Computed properties of CaSc2Ni3 (P4/mmm)

This crystal was built from CaSc2Pt3 (P4/mmm) by replacing Pt by Ni.

r2SCAN: meta-GGA DFT, gave the structure
HSE06: hybrid DFT, relaxed for itself
PBEsol: plane-wave DFT, relaxed for itself
PET-OMat-S: machine-learned potential, relaxed for itself

Computing times, on virtual CPUs of a shared AMD EPYC server
Method | k-points | One run
r2SCAN | 11×11×4 | 41 s on 1 CPU
PBEsol | 11×11×4 | 29 s on 1 CPU
r2SCAN (second run) | 11×11×4 | 24 s on 1 CPU
HSE06 | 9×9×3 | 42 s on 4 CPUs
HSE12s | 9×9×3 | 43 s on 4 CPUs
PET-OMat-S | n/a | under 1 s on 1 CPU
One run is the wall time to compute the 6-atom cell from scratch, at fixed geometry with those k-points, plus any analysis of its bands, orbitals and charges, which differs between methods.

The properties listed below are for a state with no moment on Ni. HSE06 tends to make a metal's bands too wide and its moments too large, so a GGA is often nearer to measurement. The density of states is a broadened average over interpolated bands, and can be 20% or more from the value at the Fermi level itself.

Tetragonal, P4/mmm (No. 123), with a = 3.208 Å, c = 9.851 Å
Ca 1a (0, 0, 0)
Sc 2g (0, 0, 0.341)
Ni 1d (1/2, 1/2, 1/2), 2h (1/2, 1/2, 0.207)

At 0 K, r2SCAN finds no imaginary vibration at the zone centre.

Property | r2SCAN | HSE06 | PBEsol | PET-OMat-S
Formation energy (eV/atom) | −0.312 | −0.332 | −0.341 | −0.352
Volume per atom (Å³) | 16.90 | 17.17 | 16.47 | 17.21
Bulk modulus (GPa) | n/a | 76 | 86 | 77
Density of states at E_F (states/eV per atom) | 0.66 | 0.54 | 0.67 | n/a
Shear modulus (GPa) | n/a | n/a | 36 | 33
Debye temperature from elasticity (K) | n/a | n/a | 347 | 336
Highest phonon at Γ (cm⁻¹) | 262 | 248 | 265 | 252

It has no band gap in r2SCAN, and the states at the Fermi level are mainly Ni d and Sc d. It has none in HSE06 or HSE12s either.